Relaxed structures: Cs3Rb3Cl3IBr2

One point defect at a time was put into Cs3Rb3Cl3IBr2: Cl vacancy (next to 2 Br, 4 Cl, 4 Cs and 4 Rb); Cs vacancy (next to 2 Br, 4 Cl, 4 Cs, 2 I and 2 Rb); Rb interstitial. The perfect cell has 36 atoms. Its lattice was held, and the atoms relaxed.

A neutral Cl vacancy (next to 2 Br, 4 Cl, 4 Cs and 4 Rb) in Cs3Rb3Cl3IBr2 (Cmm2), 36-atom cell, spin-polarized, relaxed in PBEsol:
35
Lattice="-4.1122 -4.1122 -8.2795 0.0098 -12.3465 0 -12.3465 0.0098 0" pbc="T T T"
Br -14.414 -10.274 -6.162
I -14.402 -14.388 -6.101
Br -10.267 -14.402 -6.143
Br -6.173 -14.389 -6.143
I -10.28 -10.285 -6.098
Br -6.159 -10.292 -6.145
Br -14.398 -6.165 -6.148
I -6.166 -6.159 -6.091
Br -10.284 -6.149 -6.113
Rb -8.17 -12.388 -4.054
Rb -4.157 -12.287 -4.059
Rb -4.062 -8.278 -4.055
Rb -12.447 -8.209 -4.094
Rb -12.313 -4.136 -4.081
Rb -8.243 -4.005 -4.082
Rb -12.337 -12.342 -3.973
Rb -8.186 -8.262 -3.996
Rb -4.107 -4.115 -3.967
Cl -6.154 -10.296 -2.161
Cl -2.063 -10.293 -2.166
Cl -2.055 -6.179 -2.158
Cl -10.278 -2.048 -2.154
Cl -6.168 -2.039 -2.159
Cl -10.276 -10.292 -2.105
Cl -6.156 -6.172 -2.099
Cl -2.058 -2.055 -2.11
Cs -8.185 -12.374 -0.102
Cs -12.334 -12.338 -0.144
Cs -4.144 -12.314 -0.104
Cs -4.076 -8.267 -0.106
Cs -8.203 -8.247 -0.13
Cs -0.06 -8.218 -0.096
Cs -12.322 -4.128 -0.092
Cs -4.113 -4.101 -0.135
Cs -8.235 -4.042 -0.086

A neutral Cs vacancy (next to 2 Br, 4 Cl, 4 Cs, 2 I and 2 Rb) in Cs3Rb3Cl3IBr2 (Cmm2), 36-atom cell, spin-polarized, relaxed in PBEsol:
35
Lattice="-4.1122 -4.1122 -8.2795 0.0098 -12.3465 0 -12.3465 0.0098 0" pbc="T T T"
Br -10.294 -14.368 -6.162
Br -6.189 -14.408 -6.181
Br -14.368 -10.294 -6.162
Br -14.408 -6.189 -6.181
I -14.438 -14.438 -6.068
I -10.266 -10.266 -6.131
Br -6.109 -10.322 -6.078
Br -10.322 -6.109 -6.078
I -6.104 -6.104 -6.054
Rb -8.181 -12.368 -4.056
Rb -12.368 -8.181 -4.056
Rb -12.333 -12.333 -3.964
Rb -4.154 -12.302 -4.015
Rb -4.033 -8.303 -4.042
Rb -8.212 -8.212 -4.043
Rb -12.302 -4.154 -4.015
Rb -8.303 -4.033 -4.042
Rb -4.12 -4.12 -3.415
Cl -2.048 -10.289 -2.171
Cl -6.27 -6.27 -2.181
Cl -1.949 -6.279 -2.243
Cl -10.289 -2.048 -2.171
Cl -1.968 -1.968 -2.168
Cl -6.279 -1.949 -2.243
Cl -10.281 -10.281 -2.135
Cl -6.156 -10.294 -2.143
Cl -10.294 -6.156 -2.143
Cs -12.333 -12.333 -0.172
Cs -8.238 -8.238 -0.197
Cs -4.056 -8.11 -0.175
Cs -0.124 -4.168 -0.15
Cs -8.11 -4.056 -0.175
Cs -4.168 -0.124 -0.15
Cs -8.202 -12.364 -0.136
Cs -12.364 -8.202 -0.136

A neutral Rb interstitial in Cs3Rb3Cl3IBr2 (Cmm2), 36-atom cell, relaxed in PBEsol:
37
Lattice="-4.1122 -4.1122 -8.2795 0.0098 -12.3465 0 -12.3465 0.0098 0" pbc="T T T"
Cs -12.472 -16.382 -8.254
Cs -8.137 -8.097 -8.271
Br -6.455 -14.045 -6.393
Br -14.11 -6.477 -6.329
I -10.272 -10.291 -6.158
Br -6.164 -10.228 -6.16
Br -10.27 -6.184 -6.15
Br -10.436 -14.371 -6.128
Br -14.345 -10.434 -6.142
I -6.027 -6.017 -6.029
I -14.646 -14.633 -5.888
Rb -4.077 -8.609 -4.195
Rb -8.66 -4.143 -4.166
Rb -12.383 -12.394 -4.051
Rb -8.287 -12.272 -4.011
Rb -4.138 -12.139 -3.995
Rb -12.254 -8.304 -4.018
Rb -8.183 -8.203 -4.023
Rb -12.164 -4.141 -3.979
Rb -5.334 -3.16 -3.991
Rb -3.183 -5.225 -3.944
Cl -2.054 -10.352 -2.211
Cl -6.18 -10.126 -2.184
Cl -10.143 -6.215 -2.165
Cl -5.9 -5.871 -2.243
Cl -10.343 -2.073 -2.191
Cl -10.286 -10.309 -2.139
Cl -2.136 -2.211 -2.117
Cl -1.552 -6.407 -1.898
Cl -6.364 -1.549 -1.847
Cs -12.391 -12.39 -0.285
Cs -4.112 -8.076 -0.28
Cs -8.111 -4.118 -0.244
Cs -8.247 -8.272 -0.119
Cs -12.186 -4.202 -0.058
Cs -4.19 -12.156 -0.046
Cs -12.227 -8.341 -0.002
